Relaxed structures from a DFT study of B on O's site in Al2O3 (R-3c)

They can include metastable forms and reference structures, such as a clean host or a free molecule. Learned potentials proposed many of the starting structures, and made any amorphous part.

A periodic cell (Al32BO47, charge -3), relaxed in r2SCAN:
80
Lattice="-4.7595 -8.2436 0 -9.5189 0 0 -4.7595 -2.7479 -8.6638" pbc="T T T"
Al -14.286 -8.251 -8.424
Al -9.532 -8.195 -8.447
Al -11.925 -4.09 -8.353
Al -7.12 -4.104 -8.446
O -8.648 -9.541 -7.741
O -13.612 -4.298 -7.678
O -11.05 -2.613 -7.725
O -13.347 -9.618 -7.594
O -15.918 -8.344 -7.556
O -11.189 -8.329 -7.622
O -13.55 -6.784 -7.591
O -8.787 -6.73 -7.589
O -10.982 -5.488 -7.557
O -6.243 -5.513 -7.621
O -8.772 -4.229 -7.598
O -6.396 -2.619 -7.594
Al -11.912 -6.889 -6.73
Al -7.118 -6.842 -6.732
Al -9.526 -2.76 -6.737
Al -4.677 -2.642 -6.711
Al -11.934 -9.63 -6.271
Al -9.497 -5.523 -6.253
Al -16.615 -9.574 -6.159
Al -14.245 -5.406 -6.241
O -14.878 -9.689 -5.435
O -10.401 -9.633 -5.426
O -12.633 -8.152 -5.423
O -7.86 -8.007 -5.429
O -10.418 -6.894 -5.416
O -15.177 -6.848 -5.416
O -12.619 -5.736 -5.404
O -7.873 -5.592 -5.41
O -10.119 -4.055 -5.397
O -5.64 -4.11 -5.411
B -12.785 -2.747 -5.412
O -8.058 -2.75 -5.416
Al -11.855 -4.169 -4.679
Al -9.486 -8.339 -4.594
Al -14.257 -8.219 -4.58
Al -7.172 -4.112 -4.564
Al -11.878 -6.9 -4.1
Al -7.153 -6.853 -4.103
Al -4.676 -2.857 -4.115
Al -9.527 -2.738 -4.095
O -6.223 -8.253 -3.276
O -11.16 -5.396 -3.278
O -11.002 -8.229 -3.213
O -13.546 -7.01 -3.243
O -8.79 -6.955 -3.24
O -6.43 -5.411 -3.212
O -8.586 -4.122 -3.24
O -6.396 -2.877 -3.239
O -8.773 -1.267 -3.234
O -4.095 -1.198 -3.152
O -3.889 -4.201 -3.09
O -11.047 -2.884 -3.105
Al -2.406 -1.408 -2.481
Al -9.527 -5.49 -2.409
Al -4.773 -5.547 -2.384
Al -7.12 -1.393 -2.386
Al -11.918 -4.125 -1.958
Al -14.28 -8.273 -1.928
Al -9.531 -8.231 -1.915
Al -7.132 -4.126 -1.93
O -12.637 -8.367 -1.083
O -7.871 -8.334 -1.07
O -5.513 -6.765 -1.129
O -10.255 -6.737 -1.099
O -12.801 -5.498 -1.084
O -8.063 -5.497 -1.085
O -10.254 -4.259 -1.07
O -7.871 -2.661 -1.099
O -3.119 -2.628 -1.086
O -10.455 -1.361 -1.087
O -5.696 -1.388 -1.079
O -5.513 -4.229 -1.04
Al -9.53 -2.763 -0.254
Al -11.918 -6.869 -0.212
Al -7.132 -6.868 -0.239
Al -4.76 -2.721 -0.24

A periodic cell (Al32BO47, charge -1), relaxed in r2SCAN:
80
Lattice="-4.7595 -8.2436 0 -9.5189 0 0 -4.7595 -2.7479 -8.6638" pbc="T T T"
Al -14.272 -8.231 -8.429
Al -9.535 -8.203 -8.443
Al -11.904 -4.099 -8.403
Al -7.13 -4.109 -8.428
O -8.619 -9.551 -7.707
O -11.101 -2.613 -7.677
O -13.361 -9.615 -7.6
O -15.912 -8.318 -7.594
O -11.192 -8.33 -7.609
O -13.546 -6.735 -7.58
O -8.784 -6.735 -7.592
O -10.975 -5.474 -7.569
O -6.209 -5.482 -7.592
O -8.778 -4.226 -7.592
O -6.425 -2.613 -7.6
O -13.53 -4.174 -7.508
Al -11.9 -6.859 -6.733
Al -7.129 -6.837 -6.737
Al -9.519 -2.762 -6.733
Al -4.787 -2.577 -6.715
Al -16.575 -9.55 -6.325
Al -11.96 -9.602 -6.269
Al -9.509 -5.513 -6.258
Al -14.267 -5.442 -6.224
O -14.911 -9.692 -5.445
O -10.38 -9.662 -5.433
O -12.639 -8.121 -5.42
O -7.859 -8.087 -5.442
O -15.19 -6.858 -5.412
O -10.431 -6.884 -5.419
O -12.617 -5.654 -5.39
O -7.881 -5.62 -5.412
O -5.623 -4.081 -5.399
O -10.153 -4.05 -5.387
B -12.746 -2.748 -5.416
O -8.061 -2.75 -5.416
Al -9.509 -8.301 -4.609
Al -14.268 -8.23 -4.575
Al -7.202 -4.141 -4.563
Al -11.816 -4.19 -4.506
Al -11.889 -6.903 -4.094
Al -7.142 -6.883 -4.1
Al -4.789 -2.924 -4.12
Al -9.52 -2.735 -4.1
O -6.215 -8.267 -3.264
O -8.787 -7.006 -3.251
O -4.011 -1.325 -3.325
O -10.968 -8.259 -3.242
O -13.543 -7.006 -3.24
O -11.153 -5.423 -3.236
O -6.433 -5.412 -3.223
O -8.602 -4.126 -3.233
O -11.098 -2.887 -3.154
O -6.426 -2.885 -3.233
O -8.777 -1.271 -3.24
O -3.859 -4.189 -3.127
Al -9.513 -5.511 -2.404
Al -4.776 -5.538 -2.389
Al -7.129 -1.388 -2.405
Al -2.384 -1.4 -2.431
Al -14.277 -8.263 -1.928
Al -9.521 -8.248 -1.946
Al -11.911 -4.127 -1.896
Al -7.142 -4.124 -1.917
O -12.625 -8.368 -1.094
O -7.871 -8.36 -1.11
O -10.245 -6.754 -1.103
O -5.509 -6.766 -1.114
O -12.815 -5.497 -1.084
O -8.067 -5.497 -1.084
O -10.245 -4.241 -1.066
O -5.509 -4.228 -1.056
O -7.871 -2.634 -1.059
O -3.105 -2.626 -1.075
O -10.431 -1.363 -1.06
O -5.67 -1.386 -1.109
Al -11.911 -6.868 -0.272
Al -7.142 -6.871 -0.252
Al -9.522 -2.747 -0.224
Al -4.757 -2.731 -0.242

A periodic cell (Al32BO47, charge +1), relaxed in r2SCAN:
80
Lattice="-4.7595 -8.2436 0 -9.5189 0 0 -4.7595 -2.7479 -8.6638" pbc="T T T"
Al -9.574 -8.157 -8.475
Al -11.869 -4.169 -8.467
Al -14.285 -8.266 -8.406
Al -7.131 -4.097 -8.429
O -8.642 -9.48 -7.709
O -13.391 -9.638 -7.564
O -15.942 -8.344 -7.586
O -11.199 -8.342 -7.588
O -13.563 -6.717 -7.595
O -8.764 -6.723 -7.596
O -10.968 -5.503 -7.564
O -6.152 -5.437 -7.575
O -8.777 -4.216 -7.586
O -6.423 -2.602 -7.593
O -11.28 -2.764 -7.372
O -13.356 -4.058 -7.295
Al -4.81 -2.517 -6.784
Al -11.908 -6.876 -6.721
Al -7.113 -6.815 -6.741
Al -9.502 -2.78 -6.658
Al -11.933 -9.608 -6.255
Al -16.699 -9.476 -6.274
Al -9.487 -5.526 -6.251
Al -14.258 -5.471 -6.195
B -12.448 -3.243 -6.232
O -15.042 -9.74 -5.404
O -10.242 -9.706 -5.409
O -12.642 -8.183 -5.4
O -7.889 -8.084 -5.406
O -15.198 -6.872 -5.415
O -10.432 -6.892 -5.416
O -12.648 -5.765 -5.364
O -7.826 -5.601 -5.422
O -5.458 -3.957 -5.384
O -8.035 -2.729 -5.389
O -10.069 -4.08 -5.332
Al -14.292 -8.26 -4.565
Al -9.521 -8.232 -4.556
Al -11.793 -4.259 -4.61
Al -7.145 -4.116 -4.561
Al -11.914 -6.923 -4.081
Al -7.138 -6.862 -4.081
Al -9.511 -2.763 -4.057
Al -4.827 -2.772 -4.043
O -6.413 -5.372 -3.25
O -3.837 -4.111 -3.288
O -4.017 -1.298 -3.297
O -10.971 -8.26 -3.231
O -6.227 -8.251 -3.247
O -13.556 -7.008 -3.227
O -8.794 -6.99 -3.228
O -11.167 -5.426 -3.244
O -8.585 -4.121 -3.199
O -11.161 -2.872 -3.244
O -6.442 -2.848 -3.213
O -8.804 -1.269 -3.225
Al -9.526 -5.508 -2.4
Al -4.761 -5.494 -2.439
Al -7.161 -1.361 -2.408
Al -2.381 -1.382 -2.423
Al -11.92 -4.106 -1.976
Al -14.292 -8.231 -1.916
Al -9.526 -8.24 -1.909
Al -7.157 -4.123 -1.909
O -7.868 -8.36 -1.094
O -5.52 -6.733 -1.11
O -8.088 -5.5 -1.067
O -12.849 -5.446 -1.147
O -10.287 -4.277 -1.094
O -5.503 -4.194 -1.086
O -3.094 -2.623 -1.09
O -5.685 -1.367 -1.063
O -12.63 -8.356 -1.046
O -10.285 -6.794 -1.034
O -7.901 -2.623 -1.033
O -10.409 -1.369 -1.042
Al -7.153 -6.864 -0.252
Al -11.982 -6.794 -0.298
Al -9.579 -2.838 -0.298
Al -4.733 -2.724 -0.231

A periodic cell (Al32BO47, charge +3), relaxed in r2SCAN:
80
Lattice="-4.7595 -8.2436 0 -9.5189 0 0 -4.7595 -2.7479 -8.6638" pbc="T T T"
Al -11.833 -4.231 -8.62
Al -14.276 -8.254 -8.406
Al -9.555 -8.21 -8.421
Al -7.153 -4.104 -8.437
O -13.39 -9.616 -7.555
O -11.186 -8.355 -7.561
O -15.939 -8.348 -7.583
O -13.557 -6.678 -7.581
O -8.773 -6.744 -7.583
O -10.978 -5.501 -7.602
O -6.137 -5.415 -7.564
O -8.795 -4.226 -7.578
O -6.469 -2.616 -7.589
O -8.588 -9.601 -7.54
O -11.239 -2.813 -7.435
O -13.238 -4.002 -7.311
Al -11.895 -6.857 -6.736
Al -7.13 -6.788 -6.739
Al -9.448 -2.767 -6.673
Al -4.936 -2.617 -6.742
B -12.266 -3.304 -6.546
Al -9.515 -5.512 -6.258
Al -11.95 -9.566 -6.244
Al -16.6 -9.394 -6.23
Al -14.279 -5.509 -6.18
O -15.019 -9.724 -5.412
O -10.215 -9.735 -5.393
O -12.649 -8.107 -5.404
O -7.888 -8.082 -5.383
O -15.214 -6.866 -5.406
O -10.448 -6.864 -5.413
O -12.621 -5.595 -5.386
O -7.856 -5.584 -5.424
O -10.236 -4.033 -5.391
O -5.424 -3.939 -5.406
O -8.055 -2.729 -5.39
Al -9.527 -8.215 -4.555
Al -7.163 -4.121 -4.56
Al -14.289 -8.228 -4.542
Al -11.831 -4.198 -4.453
Al -11.908 -6.886 -4.08
Al -7.15 -6.856 -4.06
Al -9.519 -2.741 -4.055
Al -4.879 -2.747 -3.964
O -10.974 -8.25 -3.255
O -6.417 -5.364 -3.253
O -3.839 -4.086 -3.277
O -11.184 -2.861 -3.257
O -4.015 -1.295 -3.294
O -6.225 -8.239 -3.236
O -13.555 -6.974 -3.23
O -8.804 -6.987 -3.226
O -11.188 -5.414 -3.205
O -8.623 -4.128 -3.231
O -6.484 -2.859 -3.225
O -8.814 -1.248 -3.244
Al -7.173 -1.345 -2.474
Al -9.529 -5.511 -2.396
Al -4.781 -5.495 -2.405
Al -2.386 -1.366 -2.411
Al -14.294 -8.231 -1.911
Al -9.52 -8.24 -1.916
Al -11.926 -4.12 -1.9
Al -7.167 -4.136 -1.914
O -12.617 -8.364 -1.06
O -7.873 -8.364 -1.09
O -5.496 -6.753 -1.059
O -12.863 -5.469 -1.086
O -8.091 -5.495 -1.062
O -10.293 -4.288 -1.08
O -5.505 -4.221 -1.088
O -7.928 -2.638 -1.076
O -3.088 -2.633 -1.072
O -5.668 -1.402 -1.119
O -10.278 -6.807 -1.025
O -10.408 -1.372 -1.04
Al -7.16 -6.866 -0.252
Al -11.959 -6.814 -0.311
Al -9.594 -2.846 -0.322
Al -4.729 -2.762 -0.24

A periodic cell (Al32BO47, charge -2, atomic moments summing to 0.5 μB), relaxed in r2SCAN:
80
Lattice="-4.7595 -8.2436 0 -9.5189 0 0 -4.7595 -2.7479 -8.6638" pbc="T T T"
Al -14.279 -8.242 -8.426
Al -9.533 -8.202 -8.444
Al -11.913 -4.1 -8.39
Al -7.124 -4.108 -8.429
O -8.633 -9.553 -7.726
O -11.082 -2.616 -7.697
O -13.356 -9.62 -7.597
O -15.917 -8.336 -7.576
O -11.191 -8.331 -7.614
O -13.549 -6.763 -7.585
O -8.786 -6.736 -7.59
O -10.978 -5.481 -7.565
O -6.225 -5.5 -7.601
O -13.578 -4.246 -7.611
O -8.776 -4.229 -7.593
O -6.409 -2.617 -7.593
Al -11.906 -6.871 -6.732
Al -7.127 -6.844 -6.735
Al -9.524 -2.764 -6.735
Al -4.732 -2.611 -6.713
Al -16.59 -9.569 -6.251
Al -11.944 -9.615 -6.268
Al -9.504 -5.519 -6.255
Al -14.261 -5.43 -6.237
O -14.893 -9.689 -5.442
O -10.383 -9.648 -5.428
O -12.635 -8.134 -5.422
O -7.861 -8.054 -5.433
O -15.185 -6.854 -5.417
O -10.426 -6.887 -5.416
O -12.62 -5.688 -5.4
O -7.876 -5.608 -5.411
O -10.134 -4.053 -5.39
O -5.625 -4.095 -5.406
B -12.767 -2.748 -5.415
O -8.058 -2.749 -5.416
Al -9.502 -8.312 -4.596
Al -14.263 -8.223 -4.577
Al -11.832 -4.173 -4.581
Al -7.185 -4.127 -4.564
Al -11.886 -6.898 -4.098
Al -7.147 -6.87 -4.101
Al -4.733 -2.889 -4.119
Al -9.524 -2.734 -4.097
O -6.219 -8.26 -3.268
O -11.158 -5.406 -3.256
O -10.984 -8.242 -3.232
O -13.545 -7.005 -3.243
O -8.79 -6.978 -3.247
O -6.432 -5.41 -3.219
O -8.596 -4.121 -3.235
O -6.409 -2.881 -3.24
O -8.776 -1.268 -3.24
O -4.06 -1.253 -3.221
O -3.873 -4.189 -3.107
O -11.08 -2.882 -3.133
Al -9.519 -5.5 -2.406
Al -4.775 -5.539 -2.388
Al -7.124 -1.389 -2.404
Al -2.394 -1.398 -2.443
Al -14.277 -8.266 -1.927
Al -9.521 -8.244 -1.934
Al -11.914 -4.125 -1.925
Al -7.137 -4.125 -1.924
O -12.629 -8.368 -1.093
O -7.868 -8.347 -1.087
O -5.512 -6.765 -1.122
O -10.249 -6.747 -1.101
O -12.808 -5.497 -1.084
O -8.065 -5.497 -1.084
O -10.249 -4.248 -1.068
O -7.867 -2.646 -1.082
O -3.11 -2.626 -1.076
O -10.444 -1.362 -1.075
O -5.684 -1.386 -1.094
O -5.511 -4.228 -1.048
Al -11.915 -6.87 -0.244
Al -7.137 -6.869 -0.244
Al -9.521 -2.75 -0.235
Al -4.758 -2.727 -0.242

A periodic cell (Al32BO47, atomic moments summing to 0.6 μB), relaxed in r2SCAN:
80
Lattice="-4.7595 -8.2436 0 -9.5189 0 0 -4.7595 -2.7479 -8.6638" pbc="T T T"
Al -14.265 -8.227 -8.428
Al -9.536 -8.196 -8.442
Al -11.896 -4.104 -8.412
Al -7.145 -4.109 -8.429
O -8.611 -9.55 -7.693
O -13.363 -9.612 -7.592
O -15.918 -8.289 -7.617
O -11.182 -8.343 -7.595
O -13.544 -6.729 -7.58
O -8.787 -6.728 -7.59
O -10.98 -5.478 -7.568
O -6.199 -5.458 -7.582
O -8.791 -4.219 -7.585
O -11.136 -2.605 -7.646
O -6.429 -2.619 -7.601
O -13.514 -4.159 -7.496
Al -4.787 -2.605 -6.785
Al -11.897 -6.867 -6.733
Al -7.132 -6.805 -6.744
Al -9.53 -2.749 -6.735
Al -16.607 -9.474 -6.382
Al -11.932 -9.616 -6.265
Al -9.521 -5.502 -6.253
Al -14.259 -5.456 -6.229
O -7.864 -8.072 -5.45
O -14.974 -9.704 -5.445
O -10.291 -9.716 -5.439
O -12.631 -8.146 -5.414
O -15.192 -6.853 -5.418
O -10.433 -6.889 -5.415
O -12.623 -5.669 -5.382
O -7.872 -5.596 -5.418
O -10.215 -4.039 -5.388
O -5.532 -4.027 -5.392
B -12.662 -2.748 -5.417
O -8.067 -2.749 -5.416
Al -9.5 -8.286 -4.604
Al -14.28 -8.24 -4.579
Al -7.173 -4.127 -4.567
Al -11.848 -4.266 -4.451
Al -11.892 -6.935 -4.089
Al -7.138 -6.875 -4.099
Al -9.529 -2.75 -4.098
Al -4.788 -2.893 -4.048
O -10.958 -8.283 -3.251
O -6.221 -8.264 -3.265
O -8.784 -7.013 -3.252
O -3.995 -1.34 -3.336
O -13.546 -7.013 -3.243
O -11.158 -5.453 -3.215
O -6.423 -5.398 -3.238
O -8.604 -4.13 -3.241
O -11.134 -2.895 -3.185
O -6.429 -2.879 -3.231
O -8.792 -1.279 -3.247
O -3.851 -4.191 -3.14
Al -9.506 -5.514 -2.404
Al -4.777 -5.545 -2.39
Al -7.145 -1.388 -2.404
Al -2.376 -1.394 -2.421
Al -14.283 -8.261 -1.934
Al -9.524 -8.245 -1.935
Al -11.911 -4.127 -1.873
Al -7.146 -4.123 -1.915
O -12.629 -8.368 -1.098
O -7.874 -8.363 -1.109
O -10.244 -6.758 -1.095
O -5.509 -6.766 -1.108
O -12.825 -5.497 -1.084
O -8.066 -5.497 -1.084
O -10.243 -4.237 -1.074
O -5.508 -4.228 -1.061
O -7.874 -2.631 -1.06
O -3.109 -2.627 -1.071
O -10.434 -1.367 -1.066
O -5.673 -1.381 -1.103
Al -11.912 -6.868 -0.296
Al -7.146 -6.87 -0.254
Al -9.525 -2.749 -0.234
Al -4.764 -2.732 -0.236

A periodic cell (Al32BO47, charge +2, atomic moments summing to 0.6 μB), relaxed in r2SCAN:
80
Lattice="-4.7595 -8.2436 0 -9.5189 0 0 -4.7595 -2.7479 -8.6638" pbc="T T T"
Al -11.851 -4.198 -8.539
Al -14.28 -8.263 -8.405
Al -9.564 -8.188 -8.449
Al -7.141 -4.104 -8.433
O -13.391 -9.63 -7.56
O -8.621 -9.537 -7.63
O -11.193 -8.351 -7.576
O -15.94 -8.348 -7.585
O -13.562 -6.698 -7.59
O -8.768 -6.737 -7.589
O -10.973 -5.503 -7.58
O -6.144 -5.43 -7.57
O -8.784 -4.222 -7.582
O -6.446 -2.61 -7.593
O -11.27 -2.793 -7.385
O -13.306 -4.027 -7.3
Al -4.874 -2.577 -6.765
Al -11.903 -6.867 -6.728
Al -7.121 -6.806 -6.739
Al -9.472 -2.777 -6.663
B -12.349 -3.287 -6.395
Al -11.939 -9.588 -6.251
Al -16.644 -9.443 -6.253
Al -9.498 -5.52 -6.252
Al -14.27 -5.489 -6.191
O -15.028 -9.733 -5.408
O -10.22 -9.725 -5.404
O -12.643 -8.147 -5.401
O -7.887 -8.091 -5.394
O -15.203 -6.869 -5.411
O -10.439 -6.879 -5.415
O -12.635 -5.684 -5.373
O -7.839 -5.596 -5.421
O -10.135 -4.056 -5.351
O -5.442 -3.944 -5.396
O -8.039 -2.729 -5.39
Al -14.288 -8.245 -4.554
Al -9.524 -8.224 -4.555
Al -7.152 -4.121 -4.561
Al -11.81 -4.223 -4.536
Al -11.91 -6.905 -4.082
Al -7.143 -6.86 -4.071
Al -9.509 -2.754 -4.056
Al -4.858 -2.758 -4
O -6.413 -5.369 -3.252
O -3.832 -4.099 -3.297
O -11.176 -2.869 -3.263
O -4.017 -1.296 -3.295
O -10.973 -8.257 -3.242
O -6.226 -8.247 -3.243
O -13.555 -6.991 -3.229
O -8.798 -6.991 -3.227
O -11.176 -5.419 -3.228
O -8.6 -4.126 -3.211
O -6.462 -2.853 -3.217
O -8.807 -1.261 -3.233
Al -9.527 -5.512 -2.399
Al -4.769 -5.494 -2.423
Al -7.167 -1.354 -2.436
Al -2.385 -1.376 -2.42
Al -14.292 -8.231 -1.915
Al -9.526 -8.24 -1.909
Al -11.921 -4.111 -1.943
Al -7.161 -4.13 -1.91
O -12.625 -8.36 -1.051
O -7.87 -8.365 -1.093
O -5.509 -6.745 -1.087
O -12.855 -5.455 -1.121
O -8.09 -5.498 -1.065
O -10.29 -4.284 -1.09
O -5.502 -4.208 -1.088
O -7.913 -2.63 -1.05
O -3.092 -2.63 -1.085
O -5.677 -1.384 -1.085
O -10.286 -6.801 -1.027
O -10.409 -1.371 -1.045
Al -7.157 -6.866 -0.254
Al -11.977 -6.803 -0.301
Al -9.588 -2.843 -0.313
Al -4.73 -2.745 -0.233

A periodic cell (Al32BO47, charge +5), relaxed in r2SCAN:
80
Lattice="-4.7595 -8.2436 0 -9.5189 0 0 -4.7595 -2.7479 -8.6638" pbc="T T T"
Al -9.533 -8.256 -8.421
Al -14.221 -8.203 -8.433
Al -11.886 -4.126 -8.426
Al -7.142 -4.06 -8.394
O -15.92 -8.267 -7.682
O -6.23 -5.446 -7.669
O -8.79 -4.251 -7.657
O -13.374 -9.602 -7.614
O -11.169 -8.345 -7.59
O -8.783 -6.755 -7.645
O -13.535 -6.713 -7.585
O -10.975 -5.487 -7.595
O -13.528 -4.176 -7.565
O -6.479 -2.584 -7.639
O -8.559 -9.642 -7.541
O -11.188 -2.614 -7.546
Al -4.881 -2.725 -6.948
Al -11.899 -6.854 -6.766
Al -7.131 -6.786 -6.804
Al -9.504 -2.749 -6.792
Al -16.51 -9.405 -6.418
Al -11.941 -9.576 -6.306
Al -14.253 -5.479 -6.28
Al -9.527 -5.492 -6.32
O -10.156 -9.73 -5.478
O -15.207 -6.835 -5.479
O -7.893 -5.621 -5.472
O -5.474 -3.94 -5.506
O -8.062 -2.741 -5.469
O -15.029 -9.713 -5.422
O -7.855 -8.161 -5.437
O -12.616 -8.123 -5.42
O -10.457 -6.819 -5.424
O -12.625 -5.581 -5.41
O -10.255 -3.991 -5.429
Al -9.52 -8.16 -4.692
Al -14.273 -8.194 -4.615
Al -7.232 -4.16 -4.616
Al -11.717 -4.372 -4.503
Al -7.123 -6.843 -4.168
Al -9.47 -2.701 -4.161
Al -5.115 -2.724 -4.211
Al -11.892 -6.962 -4.089
O -3.906 -3.991 -3.433
O -10.9 -8.329 -3.292
O -6.159 -8.14 -3.313
O -8.762 -7.091 -3.283
O -13.521 -6.945 -3.261
O -6.429 -5.353 -3.32
O -8.659 -4.133 -3.304
O -6.541 -2.861 -3.271
O -11.394 -2.838 -3.319
O -3.913 -1.594 -3.268
O -8.819 -1.243 -3.261
O -11.171 -5.431 -3.164
B -3.323 -2.838 -2.809
Al -9.419 -5.557 -2.441
Al -4.846 -5.539 -2.408
Al -7.172 -1.384 -2.396
Al -2.201 -1.094 -2.385
Al -14.196 -8.197 -1.946
Al -9.577 -8.222 -1.89
Al -7.171 -4.107 -1.938
Al -11.716 -4.435 -1.65
O -3.183 -2.867 -1.357
O -5.494 -4.252 -1.152
O -12.596 -8.368 -1.099
O -7.89 -8.409 -1.128
O -5.496 -6.782 -1.09
O -10.257 -6.738 -1.103
O -12.872 -5.586 -1.081
O -8.041 -5.518 -1.136
O -10.125 -4.216 -1.084
O -7.866 -2.621 -1.085
O -5.664 -1.393 -1.114
O -10.45 -1.35 -1.114
Al -11.888 -6.925 -0.263
Al -7.151 -6.844 -0.277
Al -4.833 -2.791 -0.252
Al -9.488 -2.715 -0.25

A periodic cell (Al32BO47, charge +4, atomic moments summing to 0.3 μB), relaxed in r2SCAN:
80
Lattice="-4.7595 -8.2436 0 -9.5189 0 0 -4.7595 -2.7479 -8.6638" pbc="T T T"
Al -9.53 -8.255 -8.428
Al -14.241 -8.225 -8.432
Al -11.888 -4.129 -8.442
Al -7.125 -4.063 -8.372
O -6.237 -5.479 -7.665
O -13.362 -9.613 -7.619
O -8.576 -9.636 -7.582
O -15.925 -8.331 -7.638
O -11.171 -8.344 -7.6
O -8.789 -6.762 -7.633
O -13.541 -6.733 -7.596
O -10.978 -5.487 -7.595
O -8.782 -4.252 -7.648
O -13.539 -4.207 -7.596
O -11.173 -2.636 -7.579
O -6.438 -2.589 -7.625
Al -4.817 -2.736 -6.901
Al -11.903 -6.858 -6.77
Al -7.136 -6.846 -6.796
Al -9.506 -2.747 -6.79
Al -11.926 -9.583 -6.302
Al -16.595 -9.539 -6.336
Al -14.269 -5.495 -6.296
Al -9.522 -5.489 -6.305
O -10.195 -9.708 -5.474
O -15.208 -6.847 -5.477
O -7.888 -5.624 -5.463
O -5.503 -3.975 -5.508
O -8.055 -2.743 -5.471
O -15.018 -9.725 -5.415
O -7.871 -8.164 -5.431
O -12.616 -8.12 -5.428
O -10.461 -6.818 -5.435
O -12.643 -5.589 -5.421
O -10.237 -3.987 -5.427
Al -9.537 -8.156 -4.686
Al -14.27 -8.203 -4.622
Al -11.821 -4.226 -4.62
Al -7.21 -4.154 -4.619
Al -5.042 -2.737 -4.265
Al -7.126 -6.847 -4.169
Al -9.463 -2.709 -4.166
Al -11.893 -6.901 -4.105
O -3.927 -3.988 -3.356
O -10.908 -8.298 -3.294
O -6.155 -8.14 -3.31
O -8.764 -7.08 -3.281
O -13.519 -6.938 -3.263
O -6.425 -5.36 -3.314
O -8.642 -4.124 -3.299
O -6.493 -2.855 -3.296
O -8.81 -1.246 -3.263
O -11.178 -5.37 -3.233
O -11.401 -2.819 -3.234
O -3.929 -1.567 -3.22
B -3.356 -2.812 -2.755
Al -9.436 -5.545 -2.453
Al -4.836 -5.529 -2.404
Al -7.151 -1.383 -2.42
Al -2.187 -1.092 -2.374
Al -7.16 -4.111 -1.952
Al -14.182 -8.194 -1.946
Al -9.567 -8.224 -1.897
Al -11.717 -4.407 -1.727
O -3.2 -2.848 -1.307
O -12.585 -8.364 -1.105
O -7.879 -8.401 -1.117
O -5.49 -6.776 -1.099
O -10.259 -6.734 -1.118
O -12.851 -5.565 -1.093
O -8.043 -5.518 -1.14
O -5.498 -4.252 -1.138
O -10.141 -4.228 -1.081
O -7.86 -2.627 -1.104
O -5.66 -1.393 -1.117
O -10.44 -1.346 -1.104
Al -7.142 -6.844 -0.272
Al -9.484 -2.725 -0.257
Al -11.884 -6.91 -0.242
Al -4.829 -2.788 -0.239

A periodic cell (Al32BO47, charge +5), relaxed in r2SCAN:
80
Lattice="-4.7595 -8.2436 0 -9.5189 0 0 -4.7595 -2.7479 -8.6638" pbc="T T T"
Al -11.84 -3.989 -8.627
Al -14.244 -8.233 -8.461
Al -9.515 -8.257 -8.438
Al -7.146 -4.104 -8.442
O -15.911 -8.242 -7.667
O -11.121 -2.538 -7.665
O -13.336 -9.583 -7.592
O -11.137 -8.419 -7.592
O -13.551 -6.693 -7.57
O -8.821 -6.732 -7.616
O -6.136 -5.411 -7.579
O -8.869 -4.26 -7.575
O -6.444 -2.655 -7.585
O -8.563 -9.633 -7.532
O -11.192 -5.456 -7.465
O -13.072 -4.028 -7.16
Al -11.932 -7.074 -6.774
Al -7.139 -6.804 -6.764
Al -9.508 -2.694 -6.829
Al -4.861 -2.676 -6.794
Al -16.517 -9.403 -6.441
B -11.912 -4.685 -6.447
Al -11.924 -9.673 -6.259
Al -9.481 -5.584 -6.296
Al -14.361 -5.523 -6.213
O -10.794 -4.072 -5.663
O -7.849 -8.138 -5.462
O -15.04 -9.766 -5.434
O -10.182 -9.791 -5.41
O -12.631 -8.151 -5.42
O -15.221 -6.873 -5.419
O -10.471 -6.882 -5.438
O -7.879 -5.605 -5.447
O -12.625 -5.507 -5.437
O -5.412 -3.96 -5.406
O -8.167 -2.805 -5.439
Al -9.469 -8.264 -4.6
Al -14.298 -8.224 -4.571
Al -7.192 -4.149 -4.57
Al -11.856 -4.25 -4.206
Al -7.131 -6.881 -4.081
Al -11.856 -6.989 -4.046
Al -4.927 -2.748 -3.954
Al -9.485 -2.644 -4.026
O -10.927 -8.313 -3.274
O -6.204 -8.249 -3.255
O -8.778 -7.015 -3.28
O -13.537 -6.942 -3.3
O -6.429 -5.361 -3.269
O -8.686 -4.133 -3.314
O -3.853 -4.075 -3.254
O -11.153 -2.878 -3.267
O -3.984 -1.334 -3.316
O -8.786 -1.205 -3.261
O -11.176 -5.485 -3.187
O -6.529 -2.87 -3.244
Al -7.165 -1.357 -2.461
Al -9.486 -5.539 -2.421
Al -4.79 -5.506 -2.417
Al -2.365 -1.364 -2.423
Al -14.29 -8.217 -1.937
Al -9.493 -8.243 -1.948
Al -7.153 -4.109 -1.907
Al -11.893 -4.133 -1.764
O -7.861 -8.376 -1.096
O -12.616 -8.313 -1.13
O -10.214 -6.763 -1.112
O -5.48 -6.75 -1.092
O -12.848 -5.487 -1.075
O -8.053 -5.474 -1.095
O -10.236 -4.263 -1.107
O -5.506 -4.198 -1.075
O -7.893 -2.579 -1.058
O -3.054 -2.623 -1.071
O -10.381 -1.362 -1.05
O -5.658 -1.4 -1.116
Al -7.139 -6.869 -0.287
Al -11.863 -6.831 -0.333
Al -9.551 -2.824 -0.338
Al -4.69 -2.748 -0.325
